Relaxed structures: In2PAs

In In2PAs, every In atom was replaced by Al or Ga. Each began in the structure of In2PAs, and the atoms and the lattice relaxed within its symmetry.

Al2PAs (Cm), relaxed in PBE (VASP):
{"group": "Cm", "cell": {"a": 20.635, "b": 3.974, "c": 6.877, "beta": 109.44}, "sites": [["Al", "2a", 0, 0.5, 0.5008], ["Al", "2a", 0.1696, 0, 0.5021], ["Al", "2a", 0.1706, 0.5, 0.0047], ["Al", "2a", 0.3314, 0.5, 0.505], ["Al", "2a", 0.3319, 0, 0.9916], ["Al", "2a", 0.4964, 0.5, 0.9956], ["As", "2a", 0.0427, 0, 0.374], ["As", "2a", 0.0429, 0.5, 0.8782], ["As", "2a", 0.3735, 0, 0.3731], ["P", "2a", 0.2089, 0.5, 0.377], ["P", "2a", 0.209, 0, 0.8743], ["P", "2a", 0.3731, 0.5, 0.8736]]}

Ga2PAs (Cm), relaxed in PBE (VASP):
{"group": "Cm", "cell": {"a": 20.659, "b": 3.98, "c": 6.885, "beta": 109.43}, "sites": [["As", "2a", 0.1264, 0.5, 0.6266], ["As", "2a", 0.4573, 0, 0.1219], ["As", "2a", 0.4576, 0.5, 0.6261], ["Ga", "2a", 0.0037, 0, 0.0046], ["Ga", "2a", 0.1681, 0.5, 0.0084], ["Ga", "2a", 0.1685, 0, 0.4948], ["Ga", "2a", 0.3293, 0, 0.9951], ["Ga", "2a", 0.3305, 0.5, 0.4984], ["Ga", "2a", 0.4999, 0, 0.499], ["P", "2a", 0.1268, 0, 0.1267], ["P", "2a", 0.2908, 0, 0.6227], ["P", "2a", 0.2909, 0.5, 0.1258]]}

Ga2PAs (Cm), held on the lattice of In2PAs, relaxed in PBE (VASP):
{"group": "Cm", "cell": {"a": 22.313, "b": 4.296, "c": 7.435, "beta": 109.42}, "sites": [["As", "2a", 0.0417, 0.5, 0.8759], ["As", "2a", 0.0419, 0, 0.3741], ["As", "2a", 0.3735, 0, 0.3744], ["Ga", "2a", 0.1697, 0, 0.5022], ["Ga", "2a", 0.1706, 0.5, 0.0048], ["Ga", "2a", 0.3315, 0.5, 0.5053], ["Ga", "2a", 0.3318, 0, 0.9918], ["Ga", "2a", 0.4964, 0.5, 0.9956], ["Ga", "2a", 0.4998, 0, 0.5004], ["P", "2a", 0.2099, 0, 0.8749], ["P", "2a", 0.21, 0.5, 0.3785], ["P", "2a", 0.3731, 0.5, 0.8721]]}
